Hf2Ge3SiN8 (Pm)

Hf2Ge3SiN8 was built from Sn2Ge3SiN8 (Pm; itself made from Ge3N4 by substitution) by replacing Sn by Hf.

How was it computed?
VASP relaxed the cell in PBE, with PBE PAW potentials (N, Si, Ge_d, Hf_pv), a 520 eV cutoff, Gaussian smearing of 0.02 eV. That geometry also served for the hybrid HSE06 (VASP) and r2SCAN (VASP). A copy was also relaxed with the machine-learned potential PET-MAD-S 1.6.

Computing times, on virtual CPUs of a shared server
Method | k-points | One run
PBE (VASP) | 4×8×4 | 3.9 min on 2 CPUs
r2SCAN (VASP) | 4×8×4 | 4.4 min on 6 CPUs
HSE06 (VASP) | 2×5×2 | 5.9 min on 8 CPUs
PET-MAD-S 1.6 | n/a | under 1 s on 1 CPU
One run is the wall time to compute the 14-atom cell from scratch, at fixed geometry with those k-points, plus any analysis of its bands, orbitals and charges, which differs between methods.

Where are the atoms?
The crystal is monoclinic (Pm). Its primitive cell in extended XYZ format, in Å:
14
Lattice="8.2756 0 0.0789 0 3.1827 0 -3.8937 0 7.2801" pbc="T T T"
N 4.262 0 2.611
N 0.172 1.591 4.953
N -2.506 0 5.038
N 2.522 1.591 0.077
N 3.106 1.591 5.012
N 1.229 0 2.609
N 7.064 1.591 2.31
N 1.646 0 6.895
Si 1.612 1.591 5.973
Ge 3.991 0 4.441
Ge -1.607 1.591 5.536
Ge 0.405 1.591 3.125
Hf 2.725 0 1.254
Hf 6.051 0 1.678

Hf has 4 N at 1.99 to 2.13 Å; Si has 4 N at 1.76 to 1.84 Å; Ge has 4 N at 1.84 to 1.91 Å.

What does the calculation predict?
Property | Method and value
Band gap (eV) | PBE gives 1.83, HSE06 gives 3.08, r2SCAN gives 2.24
Formation energy (eV/atom) | PBE gives −0.607, PET-MAD-S 1.6 gives −0.776
Volume per atom (Å³) | PBE gives 13.77, PET-MAD-S 1.6 gives 13.41
Bulk modulus (GPa) | PET-MAD-S 1.6 gives 149
Harmonic-mean electron mass (m_e) | PBE gives 0.339

In PBE the gap is nearly direct; the valence edge is mainly N p; the conduction edge is mainly N s and Ge s.

What is known of its stability?
At 0 K, PET-MAD-S 1.6 finds no imaginary vibration in a supercell of 56 atoms.